Relaxed structures: Ti3Sn

In Ti3Sn, one Ti atom in 24 was replaced by Fe, Cu or Pt. All runs used one cell of 32 atoms, in which the atoms and the lattice relaxed.

Fe substituting for Ti in Ti3Sn (Pm-3m), 1 in 24, spin-polarized, relaxed in r2SCAN:
{"group": "P4/mmm", "cell": {"a": 8.506, "c": 7.971}, "sites": [["Fe", "1a", 0, 0, 0], ["Sn", "4j", 0.2492, 0.2492, 0], ["Sn", "4k", 0.2495, 0.2495, 0.5], ["Ti", "1b", 0, 0, 0.5], ["Ti", "1c", 0.5, 0.5, 0], ["Ti", "1d", 0.5, 0.5, 0.5], ["Ti", "2e", 0, 0.5, 0.5], ["Ti", "2f", 0, 0.5, 0], ["Ti", "8s", 0, 0.2438, 0.2444], ["Ti", "8t", 0.2481, 0.5, 0.2493]]}

Fe substituting for Ti in Ti3Sn (Pm-3m), 1 in 24, spin-polarized, relaxed in PBEsol:
{"group": "P4/mmm", "cell": {"a": 8.367, "c": 7.866}, "sites": [["Fe", "1a", 0, 0, 0], ["Sn", "4j", 0.2493, 0.2493, 0], ["Sn", "4k", 0.2492, 0.2492, 0.5], ["Ti", "1b", 0, 0, 0.5], ["Ti", "1c", 0.5, 0.5, 0], ["Ti", "1d", 0.5, 0.5, 0.5], ["Ti", "2e", 0, 0.5, 0.5], ["Ti", "2f", 0, 0.5, 0], ["Ti", "8s", 0, 0.2434, 0.2449], ["Ti", "8t", 0.2478, 0.5, 0.2482]]}

Fe substituting for Ti in Ti3Sn (Pm-3m), 1 in 24, spin-polarized, relaxed in HSE06 (doubtful):
{"group": "P4/mmm", "cell": {"a": 8.491, "c": 8.085}, "sites": [["Fe", "1a", 0, 0, 0], ["Sn", "4j", 0.2471, 0.2471, 0], ["Sn", "4k", 0.2517, 0.2517, 0.5], ["Ti", "1b", 0, 0, 0.5], ["Ti", "1c", 0.5, 0.5, 0], ["Ti", "1d", 0.5, 0.5, 0.5], ["Ti", "2e", 0, 0.5, 0.5], ["Ti", "2f", 0, 0.5, 0], ["Ti", "8s", 0, 0.2448, 0.2461], ["Ti", "8t", 0.2458, 0.5, 0.2497]]}

Cu substituting for Ti in Ti3Sn (Pm-3m), 1 in 24, relaxed in r2SCAN:
{"group": "P4/mmm", "cell": {"a": 8.37, "c": 8.119}, "sites": [["Cu", "1a", 0, 0, 0], ["Sn", "4j", 0.2491, 0.2491, 0], ["Sn", "4k", 0.2495, 0.2495, 0.5], ["Ti", "1b", 0, 0, 0.5], ["Ti", "1c", 0.5, 0.5, 0], ["Ti", "1d", 0.5, 0.5, 0.5], ["Ti", "2e", 0, 0.5, 0.5], ["Ti", "2f", 0, 0.5, 0], ["Ti", "8s", 0, 0.2453, 0.2474], ["Ti", "8t", 0.2485, 0.5, 0.2479]]}

Cu substituting for Ti in Ti3Sn (Pm-3m), 1 in 24, relaxed in PBEsol:
{"group": "P4/mmm", "cell": {"a": 8.341, "c": 7.932}, "sites": [["Cu", "1a", 0, 0, 0], ["Sn", "4j", 0.2494, 0.2494, 0], ["Sn", "4k", 0.2496, 0.2496, 0.5], ["Ti", "1b", 0, 0, 0.5], ["Ti", "1c", 0.5, 0.5, 0], ["Ti", "1d", 0.5, 0.5, 0.5], ["Ti", "2e", 0, 0.5, 0.5], ["Ti", "2f", 0, 0.5, 0], ["Ti", "8s", 0, 0.2451, 0.2475], ["Ti", "8t", 0.2483, 0.5, 0.2484]]}

Cu substituting for Ti in Ti3Sn (Pm-3m), 1 in 24, relaxed in HSE06:
{"group": "P4/mmm", "cell": {"a": 8.34, "c": 8.14}, "sites": [["Cu", "1a", 0, 0, 0], ["Sn", "4j", 0.2493, 0.2493, 0], ["Sn", "4k", 0.2498, 0.2498, 0.5], ["Ti", "1b", 0, 0, 0.5], ["Ti", "1c", 0.5, 0.5, 0], ["Ti", "1d", 0.5, 0.5, 0.5], ["Ti", "2e", 0, 0.5, 0.5], ["Ti", "2f", 0, 0.5, 0], ["Ti", "8s", 0, 0.2465, 0.2488], ["Ti", "8t", 0.2488, 0.5, 0.2479]]}

Pt substituting for Ti in Ti3Sn (Pm-3m), 1 in 24, relaxed in r2SCAN:
{"group": "P4/mmm", "cell": {"a": 8.363, "c": 8.163}, "sites": [["Pt", "1a", 0, 0, 0], ["Sn", "4j", 0.2492, 0.2492, 0], ["Sn", "4k", 0.2507, 0.2507, 0.5], ["Ti", "1b", 0, 0, 0.5], ["Ti", "1c", 0.5, 0.5, 0], ["Ti", "1d", 0.5, 0.5, 0.5], ["Ti", "2e", 0, 0.5, 0.5], ["Ti", "2f", 0, 0.5, 0], ["Ti", "8s", 0, 0.2461, 0.2499], ["Ti", "8t", 0.2473, 0.5, 0.2452]]}

Pt substituting for Ti in Ti3Sn (Pm-3m), 1 in 24, relaxed in PBEsol:
{"group": "P4/mmm", "cell": {"a": 8.406, "c": 7.834}, "sites": [["Pt", "1a", 0, 0, 0], ["Sn", "4j", 0.2507, 0.2507, 0], ["Sn", "4k", 0.2503, 0.2503, 0.5], ["Ti", "1b", 0, 0, 0.5], ["Ti", "1c", 0.5, 0.5, 0], ["Ti", "1d", 0.5, 0.5, 0.5], ["Ti", "2e", 0, 0.5, 0.5], ["Ti", "2f", 0, 0.5, 0], ["Ti", "8s", 0, 0.2466, 0.2491], ["Ti", "8t", 0.2475, 0.5, 0.2474]]}

Pt substituting for Ti in Ti3Sn (Pm-3m), 1 in 24, relaxed in HSE06:
{"group": "P4/mmm", "cell": {"a": 8.182, "c": 8.467}, "sites": [["Pt", "1a", 0, 0, 0], ["Sn", "4j", 0.2439, 0.2439, 0], ["Sn", "4k", 0.2533, 0.2533, 0.5], ["Ti", "1b", 0, 0, 0.5], ["Ti", "1c", 0.5, 0.5, 0], ["Ti", "1d", 0.5, 0.5, 0.5], ["Ti", "2e", 0, 0.5, 0.5], ["Ti", "2f", 0, 0.5, 0], ["Ti", "8s", 0, 0.2475, 0.2579], ["Ti", "8t", 0.2446, 0.5, 0.2416]]}
